Computed properties of BaCaNCl (R3m)

This crystal was derived from SrCaNCl (R3m; itself made from Sr2NCl by substitution) by replacing Sr by Ba.

How was it computed?
We optimised the atoms and lattice with plane-wave PBE, keeping the symmetry. We then ran the hybrid B3LYP on the result. For comparison we relaxed it with the machine-learned potential PET-MAD-S 1.6+D3(BJ).

Computing times, on virtual CPUs of a shared Intel Xeon (Granite Rapids) server
Method | k-points | One run
PBE | 8×8×8 | 14 s on 1 CPU
r2SCAN+rVV10 | 8×8×8 | 34 s on 1 CPU
B3LYP | 5×5×5 | 2.7 min on 1 CPU
PET-MAD-S 1.6+D3(BJ) | n/a | under 1 s on 1 CPU
One run is the wall time to compute the 4-atom cell from scratch, at fixed geometry with those k-points, plus any analysis of its bands, orbitals and charges, which differs between methods.

The B3LYP k-mesh misses a band edge, which was reached by a step of 0.27 eV along the PBE bands.

Where are the atoms?
The crystal is trigonal (R3m). Its primitive cell in extended XYZ format, in Å:
4
Lattice="1.9308 -3.3443 0 -1.9308 -3.3443 0 0 2.2295 -7.2432" pbc="T T T"
N 0 -2.23 -3.79
Cl 0 -4.459 -6.975
Ca 0 0 -5.039
Ba 0 -4.459 -2.303

Ba has 3 Cl at 3.40 and 3 N at 2.68 Å; Ca has 3 Cl at 2.95 and 3 N at 2.56 Å.

What is known of its stability?
At 0 K, PBE finds no imaginary vibration at the zone centre.

What does the calculation predict?
Band gap (eV): PBE gives 1.79, B3LYP gives 3.17
Formation energy (eV/atom): PBE gives −1.423, PET-MAD-S 1.6+D3(BJ) gives −1.768
Volume per atom (Å³): PBE gives 23.39, PET-MAD-S 1.6+D3(BJ) gives 22.64
Mean static permittivity: PBE gives 20.1
Bulk modulus (GPa): PBE gives 47, PET-MAD-S 1.6+D3(BJ) gives 52
Harmonic-mean electron mass (m_e): PBE gives 0.707

In PBE the gap is indirect; the valence edge is mainly N p; the conduction edge is mainly Ba d and Ca d.